Relaxed structures: IrPt2NiSi4

Biaxial strain was applied to IrPt2NiSi4 in the (100) plane. Positive strain is tensile. Indices refer to the conventional cell of the ordered crystal (Pm). The atoms and the rest of the lattice relaxed, so that the only stress is the imposed one.

IrPt2NiSi4 (Pm), -0.75% biaxial strain in the (100) plane, relaxed in PBE (VASP):
{"group": "Pm", "cell": {"a": 5.472, "b": 3.51, "c": 5.948, "beta": 90.1}, "sites": [["Ir", "1b", 0.4991, 0.5, 0.6931], ["Ni", "1a", 0.0001, 0, 0.2011], ["Pt", "1a", 0.5025, 0, 0.2998], ["Pt", "1b", 0.9958, 0.5, 0.8166], ["Si", "1a", 0.179, 0, 0.575], ["Si", "1a", 0.6764, 0, 0.921], ["Si", "1b", 0.3204, 0.5, 0.0794], ["Si", "1b", 0.8269, 0.5, 0.4139]]}

IrPt2NiSi4 (Pm), +0.75% biaxial strain in the (100) plane, relaxed in PBE (VASP):
{"group": "Pm", "cell": {"a": 5.409, "b": 3.563, "c": 6.038, "beta": 90.11}, "sites": [["Ir", "1b", 0.4998, 0.5, 0.6942], ["Ni", "1a", 0.9994, 0, 0.2026], ["Pt", "1a", 0.5015, 0, 0.2985], ["Pt", "1b", 0.9969, 0.5, 0.8139], ["Si", "1a", 0.1809, 0, 0.5767], ["Si", "1a", 0.6768, 0, 0.9201], ["Si", "1b", 0.3193, 0.5, 0.0805], ["Si", "1b", 0.8255, 0.5, 0.4136]]}

IrPt2NiSi4 (Pm), +1.5% biaxial strain in the (100) plane, relaxed in PBE (VASP):
{"group": "Pm", "cell": {"a": 5.381, "b": 3.589, "c": 6.083, "beta": 90.11}, "sites": [["Ir", "1b", 0.5002, 0.5, 0.6947], ["Ni", "1a", 0.999, 0, 0.2035], ["Pt", "1a", 0.501, 0, 0.2977], ["Pt", "1b", 0.9974, 0.5, 0.8126], ["Si", "1a", 0.1822, 0, 0.5775], ["Si", "1a", 0.6772, 0, 0.9196], ["Si", "1b", 0.3185, 0.5, 0.081], ["Si", "1b", 0.8246, 0.5, 0.4134]]}

IrPt2NiSi4 (Pm), +1.5% biaxial strain in the (100) plane, other dimensions held, relaxed in PBE (VASP):
{"group": "Pm", "cell": {"a": 5.438, "b": 3.589, "c": 6.083, "beta": 90.1}, "sites": [["Ir", "1b", 0.5012, 0.5, 0.6949], ["Ni", "1a", 0.9975, 0, 0.204], ["Pt", "1a", 0.4998, 0, 0.2974], ["Pt", "1b", 0.9984, 0.5, 0.8129], ["Si", "1a", 0.1826, 0, 0.5773], ["Si", "1a", 0.6777, 0, 0.9195], ["Si", "1b", 0.3191, 0.5, 0.08], ["Si", "1b", 0.8235, 0.5, 0.414]]}
